Relaxed structures: SrBi3Fe3TiO12

In SrBi3Fe3TiO12, every Sr atom was replaced by Ca or Pb. Each began in the structure of SrBi3Fe3TiO12, and the atoms and the lattice relaxed within its symmetry.

SrBi3Fe3TiO12 (R3), spin-polarized, relaxed in HSE06:
{"group": "R3", "cell": {"a": 5.577, "c": 27.824}, "sites": [["Bi", "3a", 0, 0, 0.2638], ["Bi", "3a", 0, 0, 0.5143], ["Bi", "3a", 0, 0, 0.7643], ["Fe", "3a", 0, 0, 0.1202], ["Fe", "3a", 0, 0, 0.6253], ["Fe", "3a", 0, 0, 0.8728], ["O", "9b", 0.0142, 0.5675, 0.2395], ["O", "9b", 0.0177, 0.443, 0.4878], ["O", "9b", 0.0219, 0.4603, 0.9888], ["O", "9b", 0.1096, 0.7751, 0.0736], ["Sr", "3a", 0, 0, 0.0019], ["Ti", "3a", 0, 0, 0.3771]]}

SrBi3Fe3TiO12 (R3), spin-polarized, relaxed in PBEsol (doubtful):
{"group": "R3", "cell": {"a": 5.509, "c": 26.86}, "sites": [["Bi", "3a", 0, 0, 0.2588], ["Bi", "3a", 0, 0, 0.5105], ["Bi", "3a", 0, 0, 0.7587], ["Fe", "3a", 0, 0, 0.1219], ["Fe", "3a", 0, 0, 0.6231], ["Fe", "3a", 0, 0, 0.8682], ["O", "9b", 0.0006, 0.5691, 0.7427], ["O", "9b", 0.0195, 0.4605, 0.9902], ["O", "9b", 0.0208, 0.449, 0.4922], ["O", "9b", 0.1095, 0.7746, 0.5733], ["Sr", "3a", 0, 0, 0.997], ["Ti", "3a", 0, 0, 0.3755]]}

SrBi3Fe3TiO12 (R3), spin-polarized, relaxed in r2SCAN:
{"group": "R3", "cell": {"a": 5.586, "c": 27.718}, "sites": [["Bi", "3a", 0, 0, 0.2368], ["Bi", "3a", 0, 0, 0.4869], ["Bi", "3a", 0, 0, 0.7376], ["Fe", "3a", 0, 0, 0.1268], ["Fe", "3a", 0, 0, 0.3741], ["Fe", "3a", 0, 0, 0.8796], ["O", "9b", 0.0002, 0.5626, 0.2594], ["O", "9b", 0.1045, 0.3504, 0.8453], ["O", "9b", 0.1079, 0.7615, 0.0934], ["O", "9b", 0.1259, 0.3547, 0.3442], ["Sr", "3a", 0, 0, 0.9991], ["Ti", "3a", 0, 0, 0.6232]]}

CaBi3Fe3TiO12 (R3), spin-polarized, relaxed in PBEsol (doubtful):
{"group": "R3", "cell": {"a": 5.473, "c": 26.904}, "sites": [["Bi", "3a", 0, 0, 0.2416], ["Bi", "3a", 0, 0, 0.4891], ["Bi", "3a", 0, 0, 0.7415], ["Ca", "3a", 0, 0, 0.996], ["Fe", "3a", 0, 0, 0.1316], ["Fe", "3a", 0, 0, 0.376], ["Fe", "3a", 0, 0, 0.8779], ["O", "9b", 0.0977, 0.354, 0.3434], ["O", "9b", 0.098, 0.7612, 0.5921], ["O", "9b", 0.1055, 0.7706, 0.0937], ["O", "9b", 0.1171, 0.3532, 0.8412], ["Ti", "3a", 0, 0, 0.626]]}

CaBi3Fe3TiO12 (R3), spin-polarized, relaxed in r2SCAN:
{"group": "R3", "cell": {"a": 5.551, "c": 27.71}, "sites": [["Bi", "3a", 0, 0, 0.2372], ["Bi", "3a", 0, 0, 0.4872], ["Bi", "3a", 0, 0, 0.7381], ["Ca", "3a", 0, 0, 0.9925], ["Fe", "3a", 0, 0, 0.1258], ["Fe", "3a", 0, 0, 0.3734], ["Fe", "3a", 0, 0, 0.8792], ["O", "9b", 0.0959, 0.3553, 0.3445], ["O", "9b", 0.1024, 0.7673, 0.594], ["O", "9b", 0.1036, 0.7541, 0.0938], ["O", "9b", 0.1046, 0.3497, 0.8453], ["Ti", "3a", 0, 0, 0.6248]]}

PbBi3Fe3TiO12 (R3), spin-polarized, relaxed in PBEsol (doubtful):
{"group": "R3", "cell": {"a": 5.516, "c": 27.039}, "sites": [["Bi", "3a", 0, 0, 0.2406], ["Bi", "3a", 0, 0, 0.4895], ["Bi", "3a", 0, 0, 0.7406], ["Fe", "3a", 0, 0, 0.132], ["Fe", "3a", 0, 0, 0.3776], ["Fe", "3a", 0, 0, 0.8773], ["O", "9b", 0.0001, 0.5674, 0.2571], ["O", "9b", 0.1097, 0.7746, 0.0946], ["O", "9b", 0.118, 0.3547, 0.8414], ["O", "9b", 0.13, 0.3523, 0.3432], ["Pb", "3a", 0, 0, 0.0001], ["Ti", "3a", 0, 0, 0.6245]]}

PbBi3Fe3TiO12 (R3), spin-polarized, relaxed in r2SCAN:
{"group": "R3", "cell": {"a": 5.602, "c": 27.916}, "sites": [["Bi", "3a", 0, 0, 0.2632], ["Bi", "3a", 0, 0, 0.5133], ["Bi", "3a", 0, 0, 0.7644], ["Fe", "3a", 0, 0, 0.1217], ["Fe", "3a", 0, 0, 0.6255], ["Fe", "3a", 0, 0, 0.8744], ["O", "9b", 0.0007, 0.5566, 0.7401], ["O", "9b", 0.0172, 0.4431, 0.4877], ["O", "9b", 0.0177, 0.5741, 0.2383], ["O", "9b", 0.0207, 0.4666, 0.989], ["Pb", "3a", 0, 0, 0.0052], ["Ti", "3a", 0, 0, 0.3763]]}

CaBi3Fe3TiO12 (R3), held on the lattice of SrBi3Fe3TiO12, spin-polarized, relaxed in HSE06:
{"group": "R3", "cell": {"a": 5.577, "c": 27.829}, "sites": [["Bi", "3a", 0, 0, 0.2357], ["Bi", "3a", 0, 0, 0.4856], ["Bi", "3a", 0, 0, 0.7363], ["Ca", "3a", 0, 0, 0.9916], ["Fe", "3a", 0, 0, 0.1262], ["Fe", "3a", 0, 0, 0.374], ["Fe", "3a", 0, 0, 0.8792], ["O", "9b", 0.0982, 0.3557, 0.345], ["O", "9b", 0.1066, 0.7731, 0.5943], ["O", "9b", 0.1088, 0.7586, 0.0944], ["O", "9b", 0.1102, 0.3505, 0.8458], ["Ti", "3a", 0, 0, 0.624]]}

CaBi3Fe3TiO12 (R3), held on the lattice of SrBi3Fe3TiO12, spin-polarized, relaxed in PBEsol (doubtful):
{"group": "R3", "cell": {"a": 5.509, "c": 26.859}, "sites": [["Bi", "3a", 0, 0, 0.2413], ["Bi", "3a", 0, 0, 0.4888], ["Bi", "3a", 0, 0, 0.7413], ["Ca", "3a", 0, 0, 0.9961], ["Fe", "3a", 0, 0, 0.1316], ["Fe", "3a", 0, 0, 0.3756], ["Fe", "3a", 0, 0, 0.8778], ["O", "9b", 0.0975, 0.7614, 0.5921], ["O", "9b", 0.0978, 0.3546, 0.3436], ["O", "9b", 0.1047, 0.77, 0.0939], ["O", "9b", 0.117, 0.354, 0.8413], ["Ti", "3a", 0, 0, 0.6256]]}

CaBi3Fe3TiO12 (R3), held on the lattice of SrBi3Fe3TiO12, spin-polarized, relaxed in r2SCAN:
{"group": "R3", "cell": {"a": 5.587, "c": 27.717}, "sites": [["Bi", "3a", 0, 0, 0.2367], ["Bi", "3a", 0, 0, 0.4868], ["Bi", "3a", 0, 0, 0.7377], ["Ca", "3a", 0, 0, 0.9922], ["Fe", "3a", 0, 0, 0.1257], ["Fe", "3a", 0, 0, 0.3733], ["Fe", "3a", 0, 0, 0.879], ["O", "9b", 0.0964, 0.3553, 0.3447], ["O", "9b", 0.1033, 0.7687, 0.5941], ["O", "9b", 0.1042, 0.7545, 0.0941], ["O", "9b", 0.1058, 0.3499, 0.8455], ["Ti", "3a", 0, 0, 0.6244]]}
